Crystal record: ZrNb2Al2 (P4/mbm)

ZrNb2Al2 was modelled from ZrTi2Al2 (P4/mbm) by replacing Ti by Nb.

Method
Structure relaxed by r2SCAN in our DFT code. Relaxed separately: the hybrid HSE06 (our DFT code), PBEsol (our DFT code) and the machine-learned potential MACE-MPA-0.

Computing times, on virtual CPUs of a shared AMD EPYC server
Method | k-points | One run
r2SCAN (our DFT code) | 5×5×11 | 40 s on 1 CPU
r2SCAN (VASP) | 5×5×11 | not given
PBEsol (our DFT code) | 5×5×11 | 21 s on 1 CPU
r2SCAN+SOC (our DFT code) | 5×5×11 | 72 s on 4 CPUs
HSE06 (our DFT code) | 5×5×10 | 32 s on 6 CPUs
MACE-MPA-0 | n/a | under 1 s on 1 CPU
One run is the wall time to compute the 10-atom cell from scratch, at fixed geometry with those k-points, plus any analysis of its bands, orbitals and charges, which differs between methods.

HSE06 tends to make a metal's bands too wide and its moments too large, so a GGA is often nearer to measurement. The density of states is a broadened average over interpolated bands, and can be 20% or more from the value at the Fermi level itself.

Structure
data_ZrNb2Al2
_symmetry_space_group_name_H-M 'P4/mbm'
_symmetry_Int_Tables_number 127
_cell_length_a 7.236
_cell_length_b 7.236
_cell_length_c 3.457
_cell_angle_alpha 90
_cell_angle_beta 90
_cell_angle_gamma 90
loop_
_atom_site_label
_atom_site_fract_x
_atom_site_fract_y
_atom_site_fract_z
Al1 0.1228 0.3772 0
Nb1 0.326 0.174 0.5
Zr1 0 0 0

Stability
At 0 K, PBEsol finds an imaginary vibration in a supercell of 160 atoms, which may only come from too few k-points, though HSE06 finds no imaginary vibration at the zone centre.

Properties
Property | Method and value
Formation energy (eV/atom) | r2SCAN gives −0.373, HSE06 gives −0.397, PBEsol gives −0.304, MACE-MPA-0 gives −0.297
Volume per atom (Å³) | r2SCAN gives 18.10, HSE06 gives 17.93, PBEsol gives 17.73, MACE-MPA-0 gives 17.95
Bulk modulus (GPa) | PBEsol gives 146, MACE-MPA-0 gives 165
Density of states at E_F (states/eV per atom) | r2SCAN gives 0.61, HSE06 gives 0.48, PBEsol gives 0.64
Shear modulus (GPa) | PBEsol gives 94, MACE-MPA-0 gives 74
Debye temperature from elasticity (K) | PBEsol gives 492, MACE-MPA-0 gives 443
Highest phonon at Γ (cm⁻¹) | HSE06 gives 454, PBEsol gives 452, MACE-MPA-0 gives 366

It has no band gap in r2SCAN, and the states at the Fermi level are mainly Nb d and Zr d. It has none in HSE06 either.